Relaxed structures: Ni6BSn2

One point defect at a time was put into Ni6BSn2: Ni vacancy; B-on-Ni antisite. The perfect cell has 36 atoms. Its lattice was held, and the atoms relaxed.

Ni6BSn2 (Fm-3m), relaxed in PBEsol:
{"group": "Fm-3m", "cell": {"a": 7.526}, "sites": [["B", "4a", 0, 0, 0], ["Ni", "24e", 0, 0, 0.2573], ["Sn", "8c", 0.25, 0.25, 0.25]]}

A neutral Ni vacancy in Ni6BSn2 (Fm-3m), 36-atom cell, relaxed in r2SCAN:
{"group": "P4mm", "cell": {"a": 7.55, "c": 7.55}, "sites": [["B", "1a", 0, 0, 0.9982], ["B", "1b", 0.5, 0.5, 0.986], ["B", "2c", 0, 0.5, 0.4992], ["Ni", "1a", 0, 0, 0.2562], ["Ni", "1a", 0, 0, 0.7432], ["Ni", "1b", 0.5, 0.5, 0.2535], ["Ni", "2c", 0, 0.5, 0.2422], ["Ni", "2c", 0, 0.5, 0.7567], ["Ni", "4e", 0, 0.2427, 0.5023], ["Ni", "4e", 0, 0.2574, 0.9996], ["Ni", "4f", 0.2454, 0.5, 0.0022], ["Ni", "4f", 0.2562, 0.5, 0.4994], ["Sn", "4d", 0.2496, 0.2496, 0.2511], ["Sn", "4d", 0.2573, 0.2573, 0.7515]]}

A neutral Ni vacancy in Ni6BSn2 (Fm-3m), 36-atom cell, relaxed in PBEsol:
{"group": "P4mm", "cell": {"a": 7.526, "c": 7.526}, "sites": [["B", "1a", 0, 0, 0.9986], ["B", "1b", 0.5, 0.5, 0.9842], ["B", "2c", 0, 0.5, 0.4993], ["Ni", "1a", 0, 0, 0.2571], ["Ni", "1a", 0, 0, 0.7431], ["Ni", "1b", 0.5, 0.5, 0.2523], ["Ni", "2c", 0, 0.5, 0.2419], ["Ni", "2c", 0, 0.5, 0.7571], ["Ni", "4e", 0, 0.2423, 0.503], ["Ni", "4e", 0, 0.2578, 0.9993], ["Ni", "4f", 0.2446, 0.5, 0.0026], ["Ni", "4f", 0.2569, 0.5, 0.4987], ["Sn", "4d", 0.2493, 0.2493, 0.2512], ["Sn", "4d", 0.2578, 0.2578, 0.7516]]}

A neutral B-on-Ni antisite in Ni6BSn2 (Fm-3m), 36-atom cell, relaxed in r2SCAN:
{"group": "P4mm", "cell": {"a": 7.55, "c": 7.55}, "sites": [["B", "1a", 0, 0, 0.0051], ["B", "1b", 0.5, 0.5, 0.6492], ["B", "1b", 0.5, 0.5, 0.883], ["B", "2c", 0, 0.5, 0.5082], ["Ni", "1a", 0, 0, 0.2623], ["Ni", "1a", 0, 0, 0.749], ["Ni", "1b", 0.5, 0.5, 0.2498], ["Ni", "2c", 0, 0.5, 0.2519], ["Ni", "2c", 0, 0.5, 0.7642], ["Ni", "4e", 0, 0.2441, 0.5058], ["Ni", "4e", 0, 0.2587, 0.0074], ["Ni", "4f", 0.2536, 0.5, 0.0071], ["Ni", "4f", 0.261, 0.5, 0.5053], ["Sn", "4d", 0.2514, 0.2514, 0.2536], ["Sn", "4d", 0.2519, 0.2519, 0.7591]]}

A neutral B-on-Ni antisite in Ni6BSn2 (Fm-3m), 36-atom cell, relaxed in PBEsol:
{"group": "P4mm", "cell": {"a": 7.526, "c": 7.526}, "sites": [["B", "1a", 0, 0, 0.0051], ["B", "1b", 0.5, 0.5, 0.6488], ["B", "1b", 0.5, 0.5, 0.8848], ["B", "2c", 0, 0.5, 0.5084], ["Ni", "1a", 0, 0, 0.2628], ["Ni", "1a", 0, 0, 0.7485], ["Ni", "1b", 0.5, 0.5, 0.2486], ["Ni", "2c", 0, 0.5, 0.2514], ["Ni", "2c", 0, 0.5, 0.765], ["Ni", "4e", 0, 0.2435, 0.5062], ["Ni", "4e", 0, 0.2591, 0.0071], ["Ni", "4f", 0.2529, 0.5, 0.0073], ["Ni", "4f", 0.2612, 0.5, 0.5047], ["Sn", "4d", 0.2511, 0.2511, 0.2537], ["Sn", "4d", 0.2526, 0.2526, 0.7589]]}
